Relaxed structures: Bi2ScSbSe2Te4

One point defect at a time was put into a sheet of Bi2ScSbSe2Te4: Sb-on-Bi antisite (6-fold site); Te vacancy (next to 3 Bi, 2 Sb and 1 Sc); Te vacancy (next to 1 Sb and 2 Sc). The perfect cell has 20 atoms. Its lattice was held, and the atoms relaxed.

A neutral Sb-on-Bi antisite (6-fold site) in a sheet of Bi2ScSbSe2Te4, 20-atom cell, relaxed in PBE (VASP):
20
Lattice="4.2384 7.4184 0 -8.4767 0 0 0 0 20.2251" pbc="T T F"
Te -6.346 1.076 6.49
Te -2.131 1.076 6.49
Te -4.238 5.033 6.604
Te 0 5.046 6.589
Sb -4.238 2.504 8.021
Sb 0 2.483 7.95
Sc -2.122 6.123 8.298
Sc 2.122 6.123 8.298
Te -4.238 7.364 10.043
Te -2.099 3.776 10.097
Te 2.099 3.776 10.097
Te 0 7.326 10.068
Bi -4.238 4.973 12.138
Sb 0 5.007 12.162
Bi -6.348 1.26 12.277
Bi -2.129 1.26 12.277
Se -4.238 2.491 13.738
Se 0 2.559 13.703
Se -2.037 6.174 13.693
Se 2.037 6.174 13.693

A neutral Te vacancy (next to 3 Bi, 2 Sb and 1 Sc) in a sheet of Bi2ScSbSe2Te4, 20-atom cell, spin-polarized, relaxed in PBE (VASP):
19
Lattice="4.2384 7.4184 0 -8.4767 0 0 0 0 20.2251" pbc="T T F"
Te -6.358 1.089 6.515
Te -2.119 1.314 6.568
Te -4.266 5.06 6.618
Te 0.027 5.06 6.618
Sb -4.35 2.565 8.085
Sb 0.112 2.565 8.085
Sc 2.119 6.366 8.163
Sc -2.119 6.109 8.316
Te -4.292 7.284 10.038
Te 0.053 7.284 10.038
Te -2.119 3.748 10.093
Bi -4.42 4.838 12.12
Bi 0.181 4.838 12.12
Bi -2.119 1.209 12.289
Bi -6.358 1.301 12.251
Se -2.119 6.169 13.446
Se -4.259 2.431 13.764
Se 0.02 2.431 13.764
Se 2.119 6.175 13.763

A neutral Te vacancy (next to 1 Sb and 2 Sc) in a sheet of Bi2ScSbSe2Te4, 20-atom cell, relaxed in PBE (VASP):
19
Lattice="4.2384 7.4184 0 -8.4767 0 0 0 0 20.2251" pbc="T T F"
Te -6.421 1.051 6.538
Te -2.056 1.051 6.538
Te -4.238 4.986 6.571
Sb -4.238 2.369 7.898
Sb 0 2.906 7.984
Sc -2.228 6.123 8.343
Sc 2.228 6.123 8.343
Te 0 7.259 9.952
Te -4.238 7.405 10.01
Te -2.119 3.739 10.057
Te 2.119 3.739 10.057
Bi 0 4.93 12.122
Bi -4.238 5.116 12.103
Bi -6.315 1.237 12.328
Bi -2.161 1.237 12.328
Se 0 2.452 13.744
Se -2.111 6.192 13.728
Se 2.111 6.192 13.728
Se -4.238 2.445 13.769
